Relaxed structures: AuSi2

Shear strain was applied to AuSi2 between [100] and [001]. The strain is the decrease of the right angle between them, in hundredths of a radian. Only the atoms relaxed in the strained cells.

AuSi2 (Pbca), relaxed in SG4 (VASP):
{"group": "Pbca", "cell": {"a": 6.168, "b": 6.215, "c": 10.594}, "sites": [["Au", "8c", 0.0074, 0.1143, 0.1188], ["Si", "8c", 0.1228, 0.014, 0.6666], ["Si", "8c", 0.1316, 0.2402, 0.4049]]}

AuSi2 (Pbca), +1.5% shear strain between [100] and [001], relaxed in r2SCAN (VASP):
{"group": "P2_1/c", "cell": {"a": 6.191, "b": 6.231, "c": 10.863, "beta": 90.86}, "sites": [["Au", "4e", 0.0067, 0.1213, 0.8804], ["Au", "4e", 0.4931, 0.6222, 0.8808], ["Si", "4e", 0.1187, 0.0028, 0.3326], ["Si", "4e", 0.1302, 0.2472, 0.5915], ["Si", "4e", 0.369, 0.7483, 0.5925], ["Si", "4e", 0.3799, 0.5029, 0.3313]]}

AuSi2 (Pbca), +1.5% shear strain between [100] and [001], relaxed in PBEsol (VASP):
{"group": "P2_1/c", "cell": {"a": 6.175, "b": 6.219, "c": 10.704, "beta": 90.86}, "sites": [["Au", "4e", 0.0072, 0.1162, 0.8808], ["Au", "4e", 0.4928, 0.617, 0.8809], ["Si", "4e", 0.1212, 0.0105, 0.3332], ["Si", "4e", 0.1309, 0.242, 0.593], ["Si", "4e", 0.368, 0.7432, 0.5934], ["Si", "4e", 0.3777, 0.5101, 0.332]]}

AuSi2 (Pbca), +1.5% shear strain between [100] and [001], relaxed in SG4 (VASP):
{"group": "P2_1/c", "cell": {"a": 6.168, "b": 6.215, "c": 10.596, "beta": 90.86}, "sites": [["Au", "4e", 0.0077, 0.1136, 0.8812], ["Au", "4e", 0.4928, 0.6144, 0.8813], ["Si", "4e", 0.1226, 0.0148, 0.3338], ["Si", "4e", 0.1308, 0.2393, 0.5951], ["Si", "4e", 0.3678, 0.7404, 0.5952], ["Si", "4e", 0.3766, 0.5144, 0.3326]]}

AuSi2 (Pbca), +3% shear strain between [100] and [001], relaxed in r2SCAN (VASP):
{"group": "P2_1/c", "cell": {"a": 6.191, "b": 6.231, "c": 10.864, "beta": 91.72}, "sites": [["Au", "4e", 0.0066, 0.1207, 0.8802], ["Au", "4e", 0.493, 0.6224, 0.881], ["Si", "4e", 0.1181, 0.0031, 0.3333], ["Si", "4e", 0.1298, 0.2465, 0.5911], ["Si", "4e", 0.3688, 0.7486, 0.593], ["Si", "4e", 0.3791, 0.5032, 0.3306]]}

AuSi2 (Pbca), +3% shear strain between [100] and [001], relaxed in PBEsol (VASP):
{"group": "P2_1/c", "cell": {"a": 6.175, "b": 6.219, "c": 10.704, "beta": 91.72}, "sites": [["Au", "4e", 0.0073, 0.1164, 0.8806], ["Au", "4e", 0.493, 0.6179, 0.8811], ["Si", "4e", 0.121, 0.0103, 0.334], ["Si", "4e", 0.1304, 0.2422, 0.5933], ["Si", "4e", 0.3673, 0.7442, 0.5939], ["Si", "4e", 0.377, 0.5096, 0.3314]]}

AuSi2 (Pbca), +3% shear strain between [100] and [001], relaxed in SG4 (VASP):
{"group": "P2_1/c", "cell": {"a": 6.169, "b": 6.215, "c": 10.597, "beta": 91.72}, "sites": [["Au", "4e", 0.0081, 0.1134, 0.8812], ["Au", "4e", 0.4931, 0.6146, 0.8813], ["Si", "4e", 0.1225, 0.0152, 0.3345], ["Si", "4e", 0.1301, 0.239, 0.5957], ["Si", "4e", 0.3668, 0.7409, 0.5955], ["Si", "4e", 0.3764, 0.5143, 0.3322]]}

AuSi2 (Pbca), +4.5% shear strain between [100] and [001], relaxed in r2SCAN (VASP):
{"group": "P2_1/c", "cell": {"a": 6.192, "b": 6.231, "c": 10.866, "beta": 92.58}, "sites": [["Au", "4e", 0.0061, 0.1198, 0.8798], ["Au", "4e", 0.4929, 0.6227, 0.8812], ["Si", "4e", 0.1175, 0.0035, 0.3342], ["Si", "4e", 0.1293, 0.2456, 0.5906], ["Si", "4e", 0.3687, 0.7489, 0.5937], ["Si", "4e", 0.3781, 0.5036, 0.33]]}

AuSi2 (Pbca), +4.5% shear strain between [100] and [001], relaxed in PBEsol (VASP):
{"group": "P2_1/c", "cell": {"a": 6.176, "b": 6.219, "c": 10.706, "beta": 92.58}, "sites": [["Au", "4e", 0.0075, 0.1156, 0.8805], ["Au", "4e", 0.4933, 0.6177, 0.8808], ["Si", "4e", 0.1205, 0.0109, 0.3345], ["Si", "4e", 0.1295, 0.241, 0.593], ["Si", "4e", 0.3668, 0.7441, 0.5933], ["Si", "4e", 0.3768, 0.5097, 0.331]]}

AuSi2 (Pbca), +4.5% shear strain between [100] and [001], relaxed in SG4 (VASP):
{"group": "P2_1/c", "cell": {"a": 6.169, "b": 6.215, "c": 10.598, "beta": 92.58}, "sites": [["Au", "4e", 0.008, 0.1128, 0.8807], ["Au", "4e", 0.4933, 0.6158, 0.8815], ["Si", "4e", 0.122, 0.0152, 0.3355], ["Si", "4e", 0.1293, 0.2385, 0.5948], ["Si", "4e", 0.3665, 0.7418, 0.5965], ["Si", "4e", 0.3754, 0.5139, 0.3313]]}
